Relaxed structures: VAg4

In VAg4, every V atom was replaced by Nb or Ta. Each began in the structure of VAg4, and the atoms and the lattice relaxed within its symmetry.

NbAg4 (C2/m), held on the lattice of VAg4, relaxed in PBEsol:
{"group": "C2/m", "cell": {"a": 8.99, "b": 4.006, "c": 6.366, "beta": 134.75}, "sites": [["Ag", "4i", 0.1024, 0.5, 0.8033], ["Ag", "4i", 0.201, 0, 0.5985], ["Nb", "2a", 0, 0, 0]]}
